Relaxed structures: CoNi5Cu4

Films of CoNi5Cu4 with (110) faces were cut to different thicknesses. Each has the bulk's composition, and bare surfaces. The in-plane lattice was held at the bulk's, and all atoms relaxed.

The (110) surface of CoNi5Cu4 (P4/mmm), 3.5 Å film, spin-polarized, relaxed in r2SCAN:
20
Lattice="17.5586 0 0 0 3.5154 0 0 0 14.7462" pbc="T T F"
Ni 1.664 0 6.537
Ni 15.895 0 6.537
Co 0 1.758 6.545
Cu 3.417 1.758 6.491
Cu 6.987 1.758 6.505
Cu 10.572 1.758 6.505
Cu 14.142 1.758 6.491
Ni 5.196 0 6.592
Ni 8.779 0 6.591
Ni 12.363 0 6.592
Co 0 0 8.202
Cu 6.987 0 8.242
Cu 10.572 0 8.242
Ni 1.664 1.758 8.209
Ni 5.196 1.758 8.154
Ni 8.779 1.758 8.155
Ni 12.363 1.758 8.154
Ni 15.895 1.758 8.209
Cu 3.417 0 8.255
Cu 14.142 0 8.255

The (110) surface of CoNi5Cu4 (P4/mmm), 3.5 Å film, spin-polarized, relaxed in PBEsol:
20
Lattice="17.57 0 0 0 3.4909 0 0 0 14.7462" pbc="T T F"
Ni 1.695 0 6.548
Ni 15.875 0 6.548
Cu 3.466 1.745 6.496
Cu 7.01 1.745 6.499
Cu 10.56 1.745 6.499
Cu 14.104 1.745 6.496
Ni 5.236 0 6.593
Ni 8.785 0 6.591
Ni 12.334 0 6.593
Co 0 1.745 6.603
Co 0 0 8.143
Cu 3.466 0 8.25
Cu 7.01 0 8.247
Cu 10.56 0 8.247
Cu 14.104 0 8.25
Ni 1.695 1.745 8.198
Ni 5.236 1.745 8.153
Ni 8.785 1.745 8.155
Ni 12.334 1.745 8.153
Ni 15.875 1.745 8.198

The (110) surface of CoNi5Cu4 (P4/mmm), 5.2 Å film, spin-polarized, relaxed in r2SCAN:
30
Lattice="17.5586 0 0 0 3.5154 0 0 0 16.4925" pbc="T T F"
Ni 1.699 0 6.545
Ni 5.249 0 6.546
Ni 8.779 0 6.545
Ni 12.31 0 6.546
Ni 15.859 0 6.545
Co 0 1.758 6.531
Cu 3.482 1.758 6.489
Cu 7.009 1.758 6.513
Cu 10.55 1.758 6.513
Cu 14.076 1.758 6.489
Co 0 0 8.246
Cu 3.492 0 8.246
Cu 7.011 0 8.246
Cu 10.548 0 8.246
Cu 14.067 0 8.246
Ni 1.707 1.758 8.246
Ni 5.236 1.758 8.246
Ni 8.779 1.758 8.246
Ni 12.322 1.758 8.246
Ni 15.852 1.758 8.246
Ni 1.699 0 9.948
Ni 5.249 0 9.946
Ni 8.779 0 9.947
Ni 12.31 0 9.946
Ni 15.859 0 9.948
Co 0 1.758 9.961
Cu 3.482 1.758 10.003
Cu 7.009 1.758 9.979
Cu 10.55 1.758 9.979
Cu 14.076 1.758 10.003

The (110) surface of CoNi5Cu4 (P4/mmm), 5.2 Å film, spin-polarized, relaxed in PBEsol:
30
Lattice="17.57 0 0 0 3.4909 0 0 0 16.4925" pbc="T T F"
Ni 1.674 0 6.536
Ni 15.896 0 6.536
Cu 3.474 1.745 6.485
Cu 7.006 1.745 6.512
Cu 10.564 1.745 6.512
Cu 14.096 1.745 6.485
Ni 5.239 0 6.563
Ni 8.785 0 6.561
Ni 12.331 0 6.563
Co 0 1.745 6.578
Co 0 0 8.246
Cu 3.465 0 8.246
Cu 7.01 0 8.246
Cu 10.56 0 8.246
Cu 14.105 0 8.246
Ni 1.702 1.745 8.246
Ni 5.225 1.745 8.246
Ni 8.785 1.745 8.246
Ni 12.345 1.745 8.246
Ni 15.868 1.745 8.246
Ni 5.239 0 9.929
Ni 8.785 0 9.931
Ni 12.331 0 9.929
Co 0 1.745 9.915
Ni 1.674 0 9.956
Ni 15.896 0 9.956
Cu 3.474 1.745 10.008
Cu 7.006 1.745 9.98
Cu 10.564 1.745 9.98
Cu 14.096 1.745 10.008

The (110) surface of CoNi5Cu4 (P4/mmm), 7.0 Å film, spin-polarized, relaxed in r2SCAN:
40
Lattice="17.5586 0 0 0 3.5154 0 0 0 18.2387" pbc="T T F"
Ni 5.251 0 6.549
Ni 12.308 0 6.549
Co 0 1.758 6.538
Cu 3.478 1.758 6.48
Cu 7.016 1.758 6.492
Cu 10.542 1.758 6.492
Cu 14.08 1.758 6.48
Ni 1.699 0 6.551
Ni 8.779 0 6.554
Ni 15.859 0 6.551
Co 0 0 8.233
Cu 3.502 0 8.235
Cu 7.013 0 8.245
Cu 10.546 0 8.245
Cu 14.056 0 8.235
Ni 1.704 1.758 8.236
Ni 5.254 1.758 8.199
Ni 8.779 1.758 8.207
Ni 12.305 1.758 8.199
Ni 15.854 1.758 8.236
Ni 1.704 0 10.003
Ni 5.254 0 10.04
Ni 8.779 0 10.031
Ni 12.305 0 10.04
Ni 15.854 0 10.003
Co 0 1.758 10.006
Cu 3.502 1.758 10.003
Cu 7.013 1.758 9.994
Cu 10.546 1.758 9.994
Cu 14.056 1.758 10.003
Co 0 0 11.701
Cu 7.016 0 11.747
Cu 10.542 0 11.747
Ni 1.699 1.758 11.688
Ni 5.251 1.758 11.69
Ni 8.779 1.758 11.684
Ni 12.308 1.758 11.69
Ni 15.859 1.758 11.688
Cu 3.478 0 11.758
Cu 14.08 0 11.758

The (110) surface of CoNi5Cu4 (P4/mmm), 7.0 Å film, spin-polarized, relaxed in PBEsol:
40
Lattice="17.57 0 0 0 3.4909 0 0 0 18.2387" pbc="T T F"
Cu 3.48 1.745 6.486
Cu 7.019 1.745 6.501
Cu 10.552 1.745 6.501
Cu 14.09 1.745 6.486
Ni 1.687 0 6.552
Ni 5.254 0 6.568
Ni 8.785 0 6.581
Ni 12.316 0 6.568
Ni 15.883 0 6.552
Co 0 1.745 6.599
Co 0 0 8.214
Cu 3.489 0 8.232
Cu 7.012 0 8.248
Cu 10.558 0 8.248
Cu 14.081 0 8.232
Ni 1.702 1.745 8.245
Ni 5.24 1.745 8.222
Ni 8.785 1.745 8.229
Ni 12.33 1.745 8.222
Ni 15.868 1.745 8.245
Ni 1.702 0 9.994
Ni 5.24 0 10.017
Ni 8.785 0 10.009
Ni 12.33 0 10.017
Ni 15.868 0 9.994
Co 0 1.745 10.025
Cu 3.489 1.745 10.007
Cu 7.012 1.745 9.991
Cu 10.558 1.745 9.991
Cu 14.081 1.745 10.007
Co 0 0 11.64
Cu 7.019 0 11.738
Cu 10.552 0 11.738
Ni 1.687 1.745 11.687
Ni 5.254 1.745 11.671
Ni 8.785 1.745 11.658
Ni 12.316 1.745 11.671
Ni 15.883 1.745 11.687
Cu 3.48 0 11.753
Cu 14.09 0 11.753
